Mg10Al3Sn (Cm)

This crystal was derived from Mg5In2 (C2/m) by replacing 75% of the In by Al in an ordered pattern, then replacing In by Sn.

How was it computed?
The geometry is from PBE (VASP, 450 eV cutoff) under symmetry constraints. Values from the machine-learned potential PET-MAD-S 1.6 follow a separate relaxation.

Computing times, on virtual CPUs of a shared server
Method | k-points | One run
PBE (VASP) | 6×6×5 | 3.8 min on 2 CPUs
PET-MAD-S 1.6 | n/a | under 1 s on 1 CPU
One run is the wall time to compute the 14-atom cell from scratch, at fixed geometry with those k-points, plus any analysis of its bands, orbitals and charges, which differs between methods.

The density of states is a broadened average over interpolated bands, and can be 20% or more from the value at the Fermi level itself.

Where are the atoms?
The crystal is monoclinic (Cm). Its primitive cell in fractional coordinates:
a, b, c = 8.44, 8.44, 7.234 Å; α, β, γ = 115.02°, 115.02°, 42.15°
Mg 0.4158 0.4158 0.0703
Mg 0.5858 0.5858 0.9296
Mg 0.0842 0.0842 0.2391
Mg 0.9179 0.9179 0.7536
Mg 0.7509 0.2568 0.5078
Mg 0.2568 0.7509 0.5078
Mg 0.9841 0.4774 0.7189
Mg 0.5116 0.0164 0.2779
Mg 0.0164 0.5116 0.2779
Mg 0.4774 0.9841 0.7189
Al 0.3802 0.3802 0.6451
Al 0.6195 0.6195 0.3528
Al 0.1252 0.1252 0.8897
Sn 0.874 0.874 0.1105

What does the calculation predict?
Method | Formation energy (eV/atom) | Volume per atom (Å³) | Bulk modulus (GPa) | Density of states within 0.4 eV of E_F (states/eV per atom)
PBE | −0.029 | 22.02 | n/a | 0.35
PET-MAD-S 1.6 | −0.034 | 21.60 | 46 | n/a

It has no band gap in PBE, and the states at the Fermi level are mainly Mg s, Al p and Mg p.

What is known of its stability?
At 0 K, PET-MAD-S 1.6 finds no imaginary vibration at the zone centre.